Relaxed structures: ZrPt3

In ZrPt3, a fraction x of the Zr atoms was replaced by Sn. Every composition used one cell of 8 atoms with 2 of these sites, and the atoms and the lattice relaxed.

ZrPt3 (Pm-3m), relaxed in LDA (ABINIT):
{"group": "Pm-3m", "cell": {"a": 3.97}, "sites": [["Pt", "3c", 0, 0.5, 0.5], ["Zr", "1a", 0, 0, 0]]}

ZrPt3 (Pm-3m), relaxed in TM (VASP):
{"group": "Pm-3m", "cell": {"a": 4.004}, "sites": [["Pt", "3c", 0, 0.5, 0.5], ["Zr", "1a", 0, 0, 0]]}

ZrSnPt6 (Fm-3m), relaxed in PBEsol (VASP):
{"group": "Fm-3m", "cell": {"a": 8.005}, "sites": [["Pt", "24d", 0, 0.25, 0.25], ["Sn", "4a", 0, 0, 0], ["Zr", "4b", 0, 0, 0.5]]}

ZrSnPt6 (Fm-3m), relaxed in LDA (ABINIT):
{"group": "Fm-3m", "cell": {"a": 7.952}, "sites": [["Pt", "24d", 0, 0.25, 0.25], ["Sn", "4a", 0, 0, 0], ["Zr", "4b", 0, 0, 0.5]]}

ZrSnPt6 (Fm-3m), relaxed in TM (VASP):
{"group": "Fm-3m", "cell": {"a": 8.015}, "sites": [["Pt", "24d", 0, 0.25, 0.25], ["Sn", "4a", 0, 0, 0], ["Zr", "4b", 0, 0, 0.5]]}

SnPt3 (Pm-3m), relaxed in TM (VASP):
{"group": "Pm-3m", "cell": {"a": 4.007}, "sites": [["Pt", "3c", 0, 0.5, 0.5], ["Sn", "1a", 0, 0, 0]]}
